Relaxed structures: Mo2V2S7Se

In Mo2V2S7Se, every Mo atom was replaced by Ti, W or Re. Each began in the structure of Mo2V2S7Se, and the atoms and the lattice relaxed within its symmetry.

W2V2S7Se (Pm), spin-polarized, relaxed in PBE+D3(BJ) (VASP):
{"group": "Pm", "cell": {"a": 5.477, "b": 3.164, "c": 11.93, "beta": 90.02}, "sites": [["S", "1a", 0.3332, 0, 0.3751], ["S", "1a", 0.3338, 0, 0.1282], ["S", "1a", 0.6668, 0, 0.8773], ["S", "1a", 0.6671, 0, 0.6138], ["S", "1b", 0.1663, 0.5, 0.616], ["S", "1b", 0.8326, 0.5, 0.1278], ["S", "1b", 0.8335, 0.5, 0.3751], ["Se", "1b", 0.1668, 0.5, 0.8918], ["V", "1a", 0.667, 0, 0.2518], ["V", "1b", 0.1664, 0.5, 0.2516], ["W", "1a", 0.3357, 0, 0.7457], ["W", "1b", 0.8311, 0.5, 0.7458]]}
